Relaxed structures: Pt2Ge

In Pt2Ge, a fraction x of the Pt atoms was replaced by Pd. Every composition used one cell of 9 atoms with 6 of these sites, and the atoms and the lattice relaxed.

Pd2Pt4Ge3 (Amm2), relaxed in r2SCAN (VASP):
{"group": "Amm2", "cell": {"a": 3.656, "b": 11.38, "c": 6.663}, "sites": [["Ge", "2b", 0.5, 0, 0.9994], ["Ge", "4d", 0, 0.1639, 0.4971], ["Pd", "4e", 0.5, 0.1984, 0.8086], ["Pt", "2a", 0, 0, 0.7332], ["Pt", "2b", 0.5, 0, 0.3916], ["Pt", "4d", 0, 0.1362, 0.1322]]}

Pd4Pt2Ge3 (Amm2), relaxed in PBE (GPAW):
{"group": "Amm2", "cell": {"a": 3.621, "b": 11.604, "c": 6.688}, "sites": [["Ge", "2a", 0, 0, 0.0032], ["Ge", "4e", 0.5, 0.1659, 0.5008], ["Pd", "2a", 0, 0, 0.3979], ["Pd", "2b", 0.5, 0, 0.7354], ["Pd", "4d", 0, 0.1939, 0.797], ["Pt", "4e", 0.5, 0.1347, 0.1339]]}

Pd5PtGe3 (Amm2), relaxed in PBE (GPAW):
{"group": "Amm2", "cell": {"a": 3.574, "b": 11.632, "c": 6.721}, "sites": [["Ge", "2b", 0.5, 0, 0.0032], ["Ge", "4d", 0, 0.1671, 0.5006], ["Pd", "2b", 0.5, 0, 0.61], ["Pd", "4d", 0, 0.1329, 0.8668], ["Pd", "4e", 0.5, 0.2001, 0.1911], ["Pt", "2a", 0, 0, 0.2698]]}

Pd2Ge (P-62m), relaxed in PBE (GPAW):
{"group": "P-62m", "cell": {"a": 6.769, "c": 3.496}, "sites": [["Ge", "1b", 0, 0, 0.5], ["Ge", "2c", "1/3", "2/3", 0], ["Pd", "3f", 0, 0.2681, 0], ["Pd", "3g", 0, 0.6074, 0.5]]}
